Mn4InGaO7 (P63/mmc)

The starting structure is that of Zn4InGaO7 (P63/mmc), with Zn replaced by Mn.

Method
VASP relaxed the atoms and the lattice in PBE+U, with PBE PAW potentials (O, Mn_pv, Ga_d, In_d), a 520 eV cutoff, Gaussian smearing of 0.05 eV, U = 3.9 eV on Mn d and 8×8×1 k-points along the computed cell's own vectors. r2SCAN was run once at that geometry, with no U, from the same starting spins. The spins are collinear and spin–orbit coupling is left out, so no moment has an orbital part. An atom's moment is the part within a sphere round it, so the atoms' moments needn't add up to the cell's. In a test, such moments on V to Ni lay typically 0.2 to 0.4 μB from measured ordered moments. In a test, a search of spin orders like the one below ended with antiparallel spins for three in four known antiferromagnets, and with parallel ones for seven in eight ferromagnets.

Computing times, on virtual CPUs of a shared Intel Xeon server
Method | k-points | Work | Runs | Total CPU time
PBE+U (VASP) | 8×8×1 | 1 cell of 26 atoms, relaxed | 6 | 3 h
r2SCAN (VASP) | 8×8×1 | 1 cell of 26 atoms, fixed geometry | 1 | 62 min
A total includes any relaxation, mostly from another method's geometry, and further runs for band edges, spin states, other properties or references, whose cells and meshes can differ.

The PBE+U formation energy is against the pure elements, each relaxed by the same method but with no U on Mn. It includes the fitted corrections of Wang et al. (2021) that the Materials Project uses: −0.687 eV for each O and −1.668 eV for each Mn. In a test on known compounds, such values lay typically 0.05 eV per atom from measured enthalpies, and over 0.18 in one case of ten. It doesn't show whether the crystal is stable against other compounds.

Structure
The crystal is hexagonal (P63/mmc). Its 26-atom cell in extended XYZ format, in Å:
26
Lattice="3.4388 0 0 -1.7194 2.9781 0 0 0 33.9096" pbc="T T T"
O 0 1.985 32.845
O 1.719 0.993 1.065
O 1.719 0.993 15.89
O 0 1.985 18.02
O 0 0 30.109
O 0 0 3.8
O 0 0 13.155
O 0 0 20.755
O 0 1.985 27.39
O 1.719 0.993 6.519
O 1.719 0.993 10.435
O 0 1.985 23.474
O 0 0 25.432
O 0 0 8.477
Mn 0 1.985 30.767
Mn 1.719 0.993 3.142
Mn 1.719 0.993 13.812
Mn 0 1.985 20.097
Mn 0 0 28.038
Mn 0 0 5.872
Mn 0 0 11.083
Mn 0 0 22.827
Ga 0 1.985 25.432
Ga 1.719 0.993 8.477
In 0 0 0
In 0 0 16.955

Spin moments in μB, in the same order of atoms:
PBE+U: 0.01 −0.01 0.01 −0.01 0.04 −0.04 0.04 −0.04 −0.07 0.07 −0.07 0.07 0.00 0.00 4.57 −4.57 4.57 −4.57 −4.57 4.57 −4.57 4.57 0.00 0.00 0.00 0.00
r2SCAN: 0.03 −0.03 0.03 −0.03 0.08 −0.08 0.08 −0.08 −0.12 0.12 −0.12 0.12 0.00 0.00 4.46 −4.46 4.46 −4.46 −4.46 4.46 −4.46 4.46 0.00 0.00 0.00 0.00

Results
Net spin moment of the 26-atom cell: PBE+U gives 0.00 μB, r2SCAN gives 0.00 μB
Formation energy: PBE+U gives −2.020 eV/atom
Volume: PBE+U gives 13.36 Å³ per atom

In PBE+U the state given has antiparallel spins that cancel, and a gap at the computed k-points. Its spins started with sizes of 5 μB on Mn. The crystal was first relaxed from a start with parallel spins, and two other patterns of signs were then tried at that geometry. The lower lay 39 meV per atom of Mn below the first state, so it was relaxed in its turn and is the one given. The first had parallel spins, with a net moment of 39.99 μB for this cell. An order that wasn't tried may lie lower. The relaxation kept the symmetry of the atoms and their starting spins. Any distortions of under 0.02 Å were then averaged out.